Relaxed structures: VMnFe4

Biaxial strain was applied to VMnFe4 in the (0001) plane. Positive strain is tensile. The atoms and the rest of the lattice relaxed, so that the only stress is the imposed one.

VMnFe4 (P-6m2), spin-polarized, relaxed in PBEsol (GPAW) (doubtful):
{"group": "P-6m2", "cell": {"a": 4.597, "c": 7.46}, "sites": [["Fe", "2i", "2/3", "1/3", 0.2555], ["Fe", "3j", 0.3269, 0.1635, 0], ["Fe", "3k", 0.0116, 0.5058, 0.5], ["Mn", "2h", "1/3", "2/3", 0.1898], ["V", "2g", 0, 0, 0.3101]]}

VMnFe4 (P-6m2), +1.5% biaxial strain in the (0001) plane, spin-polarized, relaxed in PBEsol (GPAW) (doubtful):
{"group": "P-6m2", "cell": {"a": 4.666, "c": 7.398}, "sites": [["Fe", "2i", "2/3", "1/3", 0.2559], ["Fe", "3j", 0.3264, 0.1632, 0], ["Fe", "3k", 0.0125, 0.5062, 0.5], ["Mn", "2h", "1/3", "2/3", 0.1893], ["V", "2g", 0, 0, 0.31]]}

VMnFe4 (P-6m2), +3% biaxial strain in the (0001) plane, spin-polarized, relaxed in PBEsol (GPAW) (doubtful):
{"group": "P-6m2", "cell": {"a": 4.735, "c": 7.339}, "sites": [["Fe", "2i", "2/3", "1/3", 0.2562], ["Fe", "3j", 0.3259, 0.163, 0], ["Fe", "3k", 0.0133, 0.5067, 0.5], ["Mn", "2h", "1/3", "2/3", 0.1884], ["V", "2g", 0, 0, 0.3097]]}

VMnFe4 (P-6m2), +3% biaxial strain in the (0001) plane, other dimensions held, spin-polarized, relaxed in PBEsol (GPAW) (doubtful):
{"group": "P-6m2", "cell": {"a": 4.735, "c": 7.459}, "sites": [["Fe", "2i", "2/3", "1/3", 0.2566], ["Fe", "3j", 0.327, 0.1635, 0], ["Fe", "3k", 0.0117, 0.5058, 0.5], ["Mn", "2h", "1/3", "2/3", 0.1888], ["V", "2g", 0, 0, 0.3083]]}
